Hexagonal V3Zn4 from first principles

V3Zn4 was derived from V3Pd4 (P6/mmm) by replacing Pd by Zn.

We optimised the atoms and lattice with plane-wave r2SCAN, keeping the symmetry. For comparison we relaxed it with the hybrid HSE06, PBEsol and the machine-learned potential PET-MAD-S 1.6.

Computing times, on virtual CPUs of a shared AMD EPYC server
Method | k-points | One run
r2SCAN | 9×9×7 | 36 s on 1 CPU
PBEsol | 9×9×7 | 22 s on 1 CPU
r2SCAN+SOC | 9×9×7 | 80 s on 1 CPU
HISS | 7×7×6 | 38 s on 4 CPUs
HSE06 | 7×7×6 | 37 s on 4 CPUs
PET-MAD-S 1.6 | n/a | under 1 s on 1 CPU
One run is the wall time to compute the 7-atom cell from scratch, at fixed geometry with those k-points, plus any analysis of its bands, orbitals and charges, which differs between methods.

A machine-learned potential finds that this structure, once disturbed, distorts and gains at least 9 meV per atom. HSE06 tends to make a metal's bands too wide and its moments too large, so a GGA is often nearer to measurement. The density of states is a broadened average over interpolated bands, and can be 20% or more from the value at the Fermi level itself.

The crystal is hexagonal (P6/mmm). Its primitive cell in JSON:
{"lattice_angstrom": [[4.8221, 0.0, 0.0], [-2.4111, 4.1761, 0.0], [0.0, 0.0, 4.9213]], "species": ["V", "V", "V", "Zn", "Zn", "Zn", "Zn"], "fractional": [[0.5, 0.0, 0.0], [0.5, 0.5, 0.0], [0.0, 0.5, 0.0], [0.3333, 0.6667, 0.5], [0.6667, 0.3333, 0.5], [0.0, 0.0, 0.2488], [0.0, 0.0, 0.7512]]}

At 0 K, HSE06 finds no imaginary vibration at the zone centre, though PET-MAD-S 1.6 finds almost no stiffness against one strain. In r2SCAN it is unstable against its elements.

Property | r2SCAN | HSE06 | PBEsol | PET-MAD-S 1.6
Formation energy (eV/atom) | 0.157 | 0.168 | 0.150 | 0.157
Volume per atom (Å³) | 14.16 | 14.37 | 13.89 | 14.05
Density of states at E_F (states/eV per atom) | 0.62 | 0.53 | 0.63 | n/a
Highest phonon at Γ (cm⁻¹) | n/a | 255 | 279 | 273

It has no band gap in r2SCAN, and the states at the Fermi level are mainly V d. It has none in HISS or HSE06 either.